Relaxed structures: VPtSSe3

Biaxial strain was applied to VPtSSe3 in the (0001) plane. Positive strain is tensile. The atoms and the rest of the lattice relaxed, so that the only stress is the imposed one.

VPtSSe3 (P3m1), spin-polarized, unstable to distortion according to a learned potential, relaxed in PBE+D3(BJ) (GPAW):
{"group": "P3m1", "cell": {"a": 3.557, "c": 10.541}, "sites": [["Pt", "1a", 0, 0, 0.5083], ["S", "1b", "1/3", "2/3", 0.6262], ["Se", "1b", "1/3", "2/3", 0.1348], ["Se", "1c", "2/3", "1/3", 0.3766], ["Se", "1c", "2/3", "1/3", 0.8579], ["V", "1a", 0, 0, 0.9962]]}

VPtSSe3 (P3m1), -1.6% biaxial strain in the (0001) plane, spin-polarized, relaxed in PBE+D3(BJ) (GPAW):
{"group": "P3m1", "cell": {"a": 3.5, "c": 10.772}, "sites": [["Pt", "1a", 0, 0, 0.5095], ["S", "1b", "1/3", "2/3", 0.6277], ["Se", "1b", "1/3", "2/3", 0.1334], ["Se", "1c", "2/3", "1/3", 0.3769], ["Se", "1c", "2/3", "1/3", 0.8572], ["V", "1a", 0, 0, 0.9952]]}

VPtSSe3 (P3m1), -0.8% biaxial strain in the (0001) plane, spin-polarized, relaxed in PBE+D3(BJ) (GPAW):
{"group": "P3m1", "cell": {"a": 3.528, "c": 10.65}, "sites": [["Pt", "1a", 0, 0, 0.5089], ["S", "1b", "1/3", "2/3", 0.627], ["Se", "1b", "1/3", "2/3", 0.1343], ["Se", "1c", "2/3", "1/3", 0.3766], ["Se", "1c", "2/3", "1/3", 0.8575], ["V", "1a", 0, 0, 0.9958]]}

VPtSSe3 (P3m1), +0.8% biaxial strain in the (0001) plane, spin-polarized, relaxed in PBE+D3(BJ) (GPAW):
{"group": "P3m1", "cell": {"a": 3.585, "c": 10.447}, "sites": [["Pt", "1a", 0, 0, 0.5078], ["S", "1b", "1/3", "2/3", 0.6254], ["Se", "1b", "1/3", "2/3", 0.1352], ["Se", "1c", "2/3", "1/3", 0.3767], ["Se", "1c", "2/3", "1/3", 0.8583], ["V", "1a", 0, 0, 0.9966]]}

VPtSSe3 (P3m1), +1.6% biaxial strain in the (0001) plane, spin-polarized, relaxed in PBE+D3(BJ) (GPAW):
{"group": "P3m1", "cell": {"a": 3.613, "c": 10.36}, "sites": [["Pt", "1a", 0, 0, 0.5074], ["S", "1b", "1/3", "2/3", 0.6246], ["Se", "1b", "1/3", "2/3", 0.1355], ["Se", "1c", "2/3", "1/3", 0.377], ["Se", "1c", "2/3", "1/3", 0.8588], ["V", "1a", 0, 0, 0.9968]]}

VPtSSe3 (P3m1), +1.6% biaxial strain in the (0001) plane, other dimensions held, spin-polarized, relaxed in PBE+D3(BJ) (GPAW):
{"group": "P3m1", "cell": {"a": 3.613, "c": 10.542}, "sites": [["Pt", "1a", 0, 0, 0.5074], ["S", "1b", "1/3", "2/3", 0.623], ["Se", "1b", "1/3", "2/3", 0.1337], ["Se", "1c", "2/3", "1/3", 0.3787], ["Se", "1c", "2/3", "1/3", 0.8604], ["V", "1a", 0, 0, 0.9968]]}
